Relaxed structures: NbW2IrO8

Shear strain was applied to NbW2IrO8 between [100] and [010]. The strain is the decrease of the right angle between them, in hundredths of a radian. Indices refer to the conventional cell of the ordered crystal (Cmmm). Only the atoms relaxed in the strained cells.

NbW2IrO8 (Cmmm), +1.12% shear strain between [100] and [010], relaxed in PBE (VASP):
{"group": "P2/m", "cell": {"a": 4.886, "b": 5.719, "c": 4.941, "beta": 90.41}, "sites": [["Ir", "1g", 0.5, 0, 0.5], ["Nb", "1h", 0.5, 0.5, 0.5], ["O", "2m", 0.218, 0, 0.7874], ["O", "2n", 0.2072, 0.5, 0.7958], ["O", "4o", 0.2806, 0.2588, 0.2837], ["W", "2i", 0, 0.229, 0]]}

NbW2IrO8 (Cmmm), +2.25% shear strain between [100] and [010], relaxed in PBE (VASP):
{"group": "P2/m", "cell": {"a": 4.858, "b": 5.719, "c": 4.969, "beta": 90.41}, "sites": [["Ir", "1g", 0.5, 0, 0.5], ["Nb", "1h", 0.5, 0.5, 0.5], ["O", "2m", 0.2205, 0, 0.7897], ["O", "2n", 0.2086, 0.5, 0.7973], ["O", "4o", 0.2791, 0.2588, 0.2852], ["W", "2i", 0, 0.2289, 0]]}

NbW2IrO8 (Cmmm), +3.38% shear strain between [100] and [010], relaxed in PBE (VASP):
{"group": "P2/m", "cell": {"a": 4.831, "b": 5.719, "c": 4.997, "beta": 90.41}, "sites": [["Ir", "1g", 0.5, 0, 0.5], ["Nb", "1h", 0.5, 0.5, 0.5], ["O", "2m", 0.2241, 0, 0.7932], ["O", "2n", 0.2107, 0.5, 0.7991], ["O", "4o", 0.2771, 0.2588, 0.2872], ["W", "2i", 0, 0.2291, 0]]}
